Relaxed structures: MgZr3N4

Films of MgZr3N4 with (100) faces were cut to different thicknesses. Each has the bulk's composition, and bare surfaces. The in-plane lattice was held at the bulk's, and all atoms relaxed.

MgZr3N4 (I4/mmm), relaxed in r2SCAN+D3(BJ):
{"group": "I4/mmm", "cell": {"a": 4.513, "c": 9.072}, "sites": [["Mg", "2a", 0, 0, 0], ["N", "4c", 0, 0.5, 0], ["N", "4e", 0, 0, 0.2461], ["Zr", "2b", 0, 0, 0.5], ["Zr", "4d", 0, 0.5, 0.25]]}

The (100) surface of MgZr3N4 (I4/mmm), 4.5 Å film, relaxed in r2SCAN:
16
Lattice="4.5282 0 0 0 9.1073 0 0 0 15.2505" pbc="T T F"
N 0 0 6.411
N 2.264 2.299 6.501
Mg 2.264 4.554 6.544
N 2.264 6.808 6.501
Zr 2.264 0 6.556
Zr 0 2.256 6.582
N 0 4.554 6.607
Zr 0 6.851 6.582
N 2.264 0 8.643
Mg 0 0 8.707
N 0 2.255 8.75
Zr 2.264 2.298 8.669
Zr 0 4.554 8.695
Zr 2.264 6.81 8.669
N 0 6.853 8.75
N 2.264 4.554 8.839

The (100) surface of MgZr3N4 (I4/mmm), 4.5 Å film, relaxed in PBEsol:
16
Lattice="4.5019 0 0 0 9.0503 0 0 0 15.2505" pbc="T T F"
N 0 0 6.412
N 2.251 2.278 6.502
Mg 2.251 4.525 6.542
N 2.251 6.773 6.502
Zr 2.251 0 6.57
Zr 0 2.24 6.59
N 0 4.525 6.596
Zr 0 6.811 6.59
Mg 0 0 8.708
N 2.251 0 8.655
N 0 2.248 8.748
Zr 2.251 2.286 8.661
Zr 0 4.525 8.681
N 0 6.803 8.748
Zr 2.251 6.765 8.661
N 2.251 4.525 8.838

The (100) surface of MgZr3N4 (I4/mmm), 6.8 Å film, relaxed in r2SCAN:
24
Lattice="4.5282 0 0 0 9.1073 0 0 0 17.501" pbc="T T F"
N 0 4.554 6.422
N 0 0 6.506
N 2.264 2.217 6.459
Mg 2.264 4.554 6.462
N 2.264 6.89 6.459
Zr 2.264 0 6.612
Zr 0 2.344 6.613
Zr 0 6.763 6.613
Mg 0 0 8.75
N 2.264 0 8.75
N 0 2.231 8.75
Zr 2.264 2.395 8.75
Zr 0 4.554 8.75
N 2.264 4.554 8.75
Zr 2.264 6.712 8.75
N 0 6.876 8.75
Zr 2.264 0 10.889
Zr 0 2.344 10.888
Zr 0 6.763 10.888
N 0 0 10.995
N 2.264 2.217 11.042
Mg 2.264 4.554 11.039
N 2.264 6.89 11.042
N 0 4.554 11.079

The (100) surface of MgZr3N4 (I4/mmm), 6.8 Å film, relaxed in PBEsol:
24
Lattice="4.5019 0 0 0 9.0503 0 0 0 17.501" pbc="T T F"
N 0 4.525 6.445
N 0 0 6.504
N 2.251 2.209 6.468
Mg 2.251 4.525 6.474
N 2.251 6.842 6.468
Zr 2.251 0 6.625
Zr 0 2.316 6.624
Zr 0 6.734 6.624
Mg 0 0 8.75
N 2.251 0 8.75
N 0 2.224 8.75
Zr 2.251 2.371 8.75
Zr 0 4.525 8.75
N 2.251 4.525 8.75
Zr 2.251 6.679 8.75
N 0 6.826 8.75
Zr 2.251 0 10.875
Zr 0 2.316 10.877
Zr 0 6.734 10.877
N 0 0 10.997
N 2.251 2.209 11.033
Mg 2.251 4.525 11.027
N 2.251 6.842 11.033
N 0 4.525 11.056

The (100) surface of MgZr3N4 (I4/mmm), 9.0 Å film, relaxed in r2SCAN:
32
Lattice="4.5282 0 0 0 9.1073 0 0 0 19.7515" pbc="T T F"
N 0 0 6.439
N 2.264 2.27 6.468
N 0 4.554 6.508
Mg 2.264 4.554 6.534
N 2.264 6.838 6.468
Zr 2.264 0 6.587
Zr 0 2.335 6.579
Zr 0 6.772 6.579
Mg 0 0 8.728
N 2.264 0 8.654
N 0 2.23 8.668
N 0 6.877 8.668
Zr 2.264 2.308 8.8
Zr 0 4.554 8.796
N 2.264 4.554 8.796
Zr 2.264 6.799 8.8
N 0 0 10.955
Zr 2.264 0 10.955
Zr 0 2.245 10.952
Mg 2.264 4.554 11.024
Zr 0 6.862 10.952
N 2.264 2.323 11.083
N 0 4.554 11.097
N 2.264 6.784 11.083
Mg 0 0 13.217
N 2.264 0 13.243
Zr 2.264 2.218 13.172
Zr 0 4.554 13.165
Zr 2.264 6.889 13.172
N 0 2.284 13.284
N 2.264 4.554 13.312
N 0 6.824 13.284

The (100) surface of MgZr3N4 (I4/mmm), 9.0 Å film, relaxed in PBEsol:
32
Lattice="4.5019 0 0 0 9.0503 0 0 0 19.7515" pbc="T T F"
N 0 0 6.454
N 2.251 2.252 6.484
N 0 4.525 6.525
Mg 2.251 4.525 6.547
N 2.251 6.799 6.484
Zr 2.251 0 6.61
Zr 0 2.312 6.6
Zr 0 6.739 6.6
Mg 0 0 8.738
N 2.251 0 8.672
N 0 2.221 8.682
N 0 6.829 8.682
Zr 2.251 2.293 8.803
Zr 0 4.525 8.796
N 2.251 4.525 8.8
Zr 2.251 6.757 8.803
Zr 0 2.232 10.949
Zr 0 6.818 10.949
N 0 0 10.952
Zr 2.251 0 10.955
Mg 2.251 4.525 11.013
N 2.251 2.304 11.07
N 0 4.525 11.079
N 2.251 6.747 11.07
Zr 0 4.525 13.142
Mg 0 0 13.205
N 2.251 0 13.226
Zr 2.251 2.214 13.151
Zr 2.251 6.837 13.151
N 0 2.274 13.267
N 2.251 4.525 13.298
N 0 6.777 13.267

The (100) surface of MgZr3N4 (I4/mmm), 11.3 Å film, relaxed in r2SCAN:
40
Lattice="4.5282 0 0 0 9.1073 0 0 0 22.0019" pbc="T T F"
N 0 0 6.465
N 2.264 2.255 6.454
N 0 4.554 6.501
Mg 2.264 4.554 6.519
N 2.264 6.853 6.454
Zr 2.264 0 6.594
Zr 0 2.319 6.57
Zr 0 6.789 6.57
N 2.264 0 8.693
N 0 2.238 8.697
N 0 6.87 8.697
Mg 0 0 8.755
Zr 2.264 2.316 8.77
Zr 0 4.554 8.78
N 2.264 4.554 8.758
Zr 2.264 6.791 8.77
N 0 0 11.001
Zr 2.264 0 11.001
Zr 0 2.28 11.001
N 2.264 2.319 11.001
N 0 4.554 11.001
Mg 2.264 4.554 11.001
Zr 0 6.828 11.001
N 2.264 6.788 11.001
Mg 0 0 13.247
Zr 2.264 2.316 13.232
Zr 0 4.554 13.222
N 2.264 4.554 13.244
Zr 2.264 6.791 13.232
N 2.264 0 13.309
N 0 2.238 13.305
N 0 6.87 13.305
Zr 2.264 0 15.407
Zr 0 2.319 15.432
Zr 0 6.789 15.432
N 0 0 15.537
N 2.264 2.255 15.548
N 0 4.554 15.501
Mg 2.264 4.554 15.483
N 2.264 6.853 15.548

The (100) surface of MgZr3N4 (I4/mmm), 11.3 Å film, relaxed in PBEsol:
40
Lattice="4.5019 0 0 0 9.0503 0 0 0 22.0019" pbc="T T F"
N 0 0 6.484
N 2.251 2.238 6.477
N 0 4.525 6.523
Mg 2.251 4.525 6.538
N 2.251 6.813 6.477
Zr 2.251 0 6.623
Zr 0 2.297 6.599
Zr 0 6.753 6.599
N 2.251 0 8.714
N 0 2.227 8.715
N 0 6.823 8.715
Mg 0 0 8.771
Zr 2.251 2.301 8.782
Zr 0 4.525 8.787
N 2.251 4.525 8.772
Zr 2.251 6.75 8.782
N 0 0 11.001
Zr 2.251 0 11.001
Zr 0 2.267 11.001
N 2.251 2.297 11.001
N 0 4.525 11.001
Mg 2.251 4.525 11.001
Zr 0 6.783 11.001
N 2.251 6.753 11.001
Mg 0 0 13.231
Zr 2.251 2.301 13.22
Zr 0 4.525 13.215
N 2.251 4.525 13.23
Zr 2.251 6.75 13.22
N 2.251 0 13.288
N 0 2.227 13.287
N 0 6.823 13.287
Zr 2.251 0 15.379
Zr 0 2.297 15.403
Zr 0 6.753 15.403
N 0 0 15.517
N 2.251 2.238 15.525
N 0 4.525 15.479
Mg 2.251 4.525 15.464
N 2.251 6.813 15.525

The (100) surface of MgZr3N4 (I4/mmm), 11.3 Å film, relaxed in r2SCAN+D3(BJ):
40
Lattice="4.5127 0 0 0 9.0716 0 0 0 22.0019" pbc="T T F"
N 0 0 6.469
N 2.256 2.25 6.459
N 0 4.536 6.508
Mg 2.256 4.536 6.529
N 2.256 6.822 6.459
Zr 2.256 0 6.601
Zr 0 2.31 6.576
Zr 0 6.761 6.576
N 2.256 0 8.698
N 0 2.226 8.702
N 0 6.846 8.702
Mg 0 0 8.763
Zr 2.256 2.305 8.777
Zr 0 4.536 8.786
N 2.256 4.536 8.765
Zr 2.256 6.767 8.777
N 0 0 11.001
Zr 2.256 0 11.001
Zr 0 2.27 11.001
N 2.256 2.314 11.001
N 0 4.536 11.001
Mg 2.256 4.536 11.001
Zr 0 6.802 11.001
N 2.256 6.758 11.001
Mg 0 0 13.239
Zr 2.256 2.305 13.225
Zr 0 4.536 13.216
N 2.256 4.536 13.237
Zr 2.256 6.767 13.225
N 2.256 0 13.304
N 0 2.226 13.3
N 0 6.846 13.3
Zr 2.256 0 15.401
Zr 0 2.31 15.426
Zr 0 6.761 15.426
N 0 0 15.533
N 2.256 2.25 15.543
N 0 4.536 15.493
Mg 2.256 4.536 15.473
N 2.256 6.822 15.543
